Orthorhombic KSn3P3 from first principles

The starting structure is that of KSn3As3 (Pnma), with As replaced by P.

How was it computed?
PBE: plane-wave DFT (VASP), gave the structure
HSE06@PBE: hybrid DFT (GPAW), at the PBE geometry
PET-MAD-S 1.6: machine-learned potential, relaxed for itself

Computing times, on virtual CPUs of a shared server
Method | k-points | One run
PBE (VASP) | 2×5×1 | not given
HSE06@PBE (GPAW) | 1×3×1 | 2.2 min on 8 CPUs
PET-MAD-S 1.6 | n/a | under 1 s on 1 CPU
One run is the wall time to compute the 28-atom cell from scratch, at fixed geometry with those k-points, plus any analysis of its bands, orbitals and charges, which differs between methods.

The HSE06@PBE k-mesh misses a band edge, which was reached by a step of 0.24 eV along the PBE bands. The formation energy's elemental references include orthorhombic P. In PBE, the conduction edge lies off the points of symmetry and was only roughly located, which at times puts the electron mass 10% or more off. In PBE, the valence edge lies off the points of symmetry and was only roughly located, which at times puts the hole mass 10% or more off.

Where are the atoms?
data_KSn3P3
_symmetry_space_group_name_H-M 'Pnma'
_symmetry_Int_Tables_number 62
_cell_length_a 10.358
_cell_length_b 4.006
_cell_length_c 19.877
_cell_angle_alpha 90
_cell_angle_beta 90
_cell_angle_gamma 90
loop_
_atom_site_label
_atom_site_fract_x
_atom_site_fract_y
_atom_site_fract_z
P1 0.4812 0.25 0.1307
P2 0.1773 0.25 0.924
P3 0.1977 0.75 0.2216
K1 0.2428 0.25 0.5511
Sn1 0.1316 0.75 0.3455
Sn2 0.3542 0.25 0.2431
Sn3 0.4688 0.25 0.3796

K has 5 P at 3.33 to 3.45 Å.

What does the calculation predict?
Property | Method and value
Band gap (eV) | PBE gives 1.08, HSE06@PBE gives 1.58
Formation energy (eV/atom) | PBE gives −0.215, PET-MAD-S 1.6 gives −0.266
Volume per atom (Å³) | PBE gives 29.46, PET-MAD-S 1.6 gives 29.27
Bulk modulus (GPa) | PET-MAD-S 1.6 gives 20
Harmonic-mean electron mass (m_e) | PBE gives 0.333
Harmonic-mean hole mass (m_e) | PBE gives 0.67

In PBE the gap is indirect; the valence edge is mainly P p and Sn p; the conduction edge is mainly Sn s, P p and P s.

What is known of its stability?
At 0 K, PBE finds no imaginary vibration at the zone centre.